Computed properties of BeAg2GeSe4 (I-4)

The starting structure is a calculated one from the Alexandria database (agm004785344).

Method
The geometry is from r2SCAN (our DFT code, 500 eV cutoff) under symmetry constraints. Values from the hybrid HSE06 (our DFT code), PBEsol (our DFT code) and the hybrid HISS+SOC (our DFT code) follow a separate relaxation.

Computing times, on virtual CPUs of a shared AMD EPYC server
Method | k-points | One run
r2SCAN (our DFT code) | 6×6×6 | 2 min on 1 CPU
r2SCAN (VASP) | 6×6×6 | not given
PBEsol (our DFT code) | 6×6×6 | 88 s on 1 CPU
r2SCAN+rVV10 (our DFT code) | 6×6×6 | 76 s on 1 CPU
SCAN+rVV10 (VASP) | 6×6×6 | not given
HSE06 (our DFT code) | 3×3×3 | 83 s on 1 CPU
HISS+SOC (our DFT code) | 3×3×3 | 6.6 min on 8 CPUs
One run is the wall time to compute the 8-atom cell from scratch, at fixed geometry with those k-points, plus any analysis of its bands, orbitals and charges, which differs between methods. Semilocal runs correct the energies, forces and stresses of HSE06 (our DFT code) and HISS+SOC (our DFT code) for a coarse k-mesh, and a single run's time leaves them out.

HISS is a doubly range-separated hybrid on PBE, with exact exchange only at middle range. The HSE06 k-mesh is coarse, which can put its gap about 0.05 eV off.

Structure
Tetragonal, I-4 (No. 82), with a = 5.936 Å, c = 10.447 Å
Be 2b (0, 0, 1/2)
Ge 2c (0, 1/2, 1/4)
Se 8g (0.202, 0.241, 0.3818)
Ag 2a (0, 0, 0), 2d (1/2, 0, 1/4)

Be has 4 Se at 2.24 Å; Ag has 4 Se at 2.65 to 2.66 Å; Ge has 4 Se at 2.39 Å.

Properties
Band gap (eV): r2SCAN gives 1.13, HSE06 gives 1.73, PBEsol gives 0.57, HISS+SOC gives 2.22
Formation energy (eV/atom): r2SCAN gives −0.415, HSE06 gives −0.447, PBEsol gives −0.315
Volume per atom (Å³): r2SCAN gives 23.01, HSE06 gives 23.11, PBEsol gives 22.40, HISS+SOC gives 22.86
Bulk modulus (GPa): PBEsol gives 63
Harmonic-mean electron mass (m_e): r2SCAN gives 0.142, HSE06 gives 0.155, PBEsol gives 0.089, HISS+SOC gives 0.172
Harmonic-mean hole mass (m_e): r2SCAN gives 0.35, HSE06 gives 0.38, PBEsol gives 0.21, HISS+SOC gives 0.36
Shear modulus (GPa): PBEsol gives 20

In r2SCAN the gap is direct; the valence edge is mainly Se p and Ag d; the conduction edge is mainly Ag s, Se p and Se s.

Stability
At 0 K, r2SCAN finds no imaginary vibration at the zone centre, though PBEsol finds a vibration that is very soft or unstable.